Computed properties of KGaAsH (P3m1)

This crystal was modelled from CsGaAsH (P3m1) by replacing Cs by K.

How was it computed?
r2SCAN: meta-GGA DFT (VASP), gave the structure
G0W0@PBE: many-body GW (ABINIT), at the r2SCAN geometry

Computing times, on virtual CPUs of a shared Intel Xeon server
Method | k-points | One run
r2SCAN (VASP) | 7×7×4 | not given
r2SCAN+D3(BJ) (GPAW) | 7×7×4 | 60 s on 2 CPUs
PBE0 (VASP) | 4×4×2 | not given
HSE06 (VASP) | 4×4×2 | not given
G0W0@PBE (ABINIT) | 4×4×2 | not given
evGW0@r2SCAN (VASP) | 3×3×2 | not given
RPA@r2SCAN (VASP) | n/a | not given
One run is the wall time to compute the 4-atom cell from scratch, at fixed geometry with those k-points, plus any analysis of its bands, orbitals and charges, which differs between methods. The RPA's time for a cell covers about twenty starts of its program, on the primitive cell and several k-meshes, which count as one run.

The G0W0@PBE gap is rough, as its k-mesh is coarse. A mobility here is the drift mobility that phonons alone allow, with no impurities, defects or alloy disorder; a Hall mobility can be 0.6 to 2 times that. It is from the Boltzmann equation at the r2SCAN geometry, with bands fitted to a separate HSE06 run and spin–orbit coupling added. The phonons and couplings are PBEsol's, as the program for them takes no meta-GGA. The phonons are adjusted to match the speeds of sound and zone-centre vibrations of r2SCAN (VASP), and PBEsol's permittivity is lowered by a rule tuned to measured ones. In tests with r2SCAN the mobility was 0.7 to 1.2 times the highest measured one for the purest crystals (Si, Ge, GaAs and InP). Across 33 crystals this ratio was typically 1.3, as it was with PBEsol, and between 0.8 and 5 in four cases out of five. A change of under about 10% can be numerical.

Where are the atoms?
The crystal is trigonal (P3m1). Its primitive cell in POSCAR format:
KGaAsH
1.0
4.0587 0 0
-2.0294 3.515 0
0 0 5.9554
H Ga As K
1 1 1 1
Direct
0.3333 0.6667 0.1884
0.3333 0.6667 0.4625
0.6667 0.3333 0.6006
0 0 0.009

What does the calculation predict?
Property | r2SCAN | G0W0@PBE
Band gap (eV) | 1.49 | 1.72
Formation energy (eV/atom) | −0.505 | n/a
Volume per atom (Å³) | 21.24 | n/a
Electron mobility at 300 K (mean over directions), in cm²/(V s) | 812 | n/a

In r2SCAN the gap is direct; the valence edge is mainly As p and Ga p; the conduction edge is mainly Ga s and As s. The self-consistent evGW0@r2SCAN in the program VASP gives a band gap of 2.33 eV. PBE0 typically makes a semiconductor's gap 0.5 eV too wide. The hybrid PBE0 in the program VASP disagrees on the band gap, giving 2.54 eV. All-electron LDA in the program FLEUR disagrees on the band gap, giving 0.86 eV.

What is known of its stability?
At 0 K, r2SCAN finds no imaginary vibration at the zone centre. The RPA's numerical error is about 5 meV per atom in a crystal with a clear gap and 15 in one without, or at times three times that, so it doesn't resolve smaller differences. In RPA@r2SCAN (VASP), at the r2SCAN geometry, this crystal's formation energy from the elements is −0.476 eV/atom.